Relaxed structures: TiTa3NbC5

The amount of Pb in TiTa3NbC5 was varied, by putting it in place of one Ta atom (site 3 of 3) in cells of 30 and 20 atoms. In each cell the atoms and the lattice relaxed.

Pb substituting for Ta (site 3 of 3) in TiTa3NbC5 (R3m), 11.1% Pb, relaxed in PBEsol (VASP):
30
Lattice="0.0001 5.4579 0.0002 4.7268 2.729 0.0004 -1.5765 -0.9102 -12.8654" pbc="T T T"
Ta -0.002 1.819 -12.827
Ta 3.15 1.818 -12.827
Ta 1.576 4.548 -12.837
C -0.002 -0.001 -11.575
C 1.574 2.727 -11.574
C 3.15 5.457 -11.56
Ti -0.004 3.636 -10.368
Ti 3.147 3.643 -10.368
Ti 1.578 6.362 -10.368
C 0.103 1.759 -9.099
C 3.151 1.939 -9.098
C 1.472 4.488 -9.102
Pb 3.151 5.458 -7.869
Ta 1.575 2.73 -7.759
Ta 0.001 5.457 -7.759
C 1.537 0.932 -6.379
C 3.151 3.594 -6.379
C 0.04 3.661 -6.379
Ta -0.009 1.825 -5.075
Ta 1.586 4.554 -5.074
Ta 3.152 7.266 -5.074
C 0 0.001 -3.838
C 1.577 2.728 -3.838
C 3.151 5.458 -3.821
Nb 1.565 0.916 -2.558
Nb 0.01 3.645 -2.562
Nb 3.151 3.626 -2.557
C 0 1.82 -1.249
C 1.575 4.548 -1.248
C 3.152 7.276 -1.248

Pb substituting for Ta (site 3 of 3) in TiTa3NbC5 (R3m), 16.7% Pb, relaxed in PBEsol (VASP):
20
Lattice="1.5744 2.7269 0 -1.5744 2.7269 0 0 1.8179 26.4683" pbc="T T T"
C 0 3.636 0.969
Ti 0 1.818 2.271
C 0 5.454 3.345
Pb 0 3.636 5.098
C 0 1.818 7.206
Ta 0 5.454 8.309
C 0 3.636 9.662
Nb 0 1.818 10.938
C 0 5.454 12.234
Ta 0 3.636 13.508
C 0 1.818 14.77
Ti 0 5.454 16.004
C 0 3.636 17.228
Ta 0 1.818 18.482
C 0 5.454 19.775
Ta 0 3.636 21.065
C 0 1.818 22.323
Nb 0 5.454 23.614
C 0 3.636 24.915
Ta 0 1.818 26.202
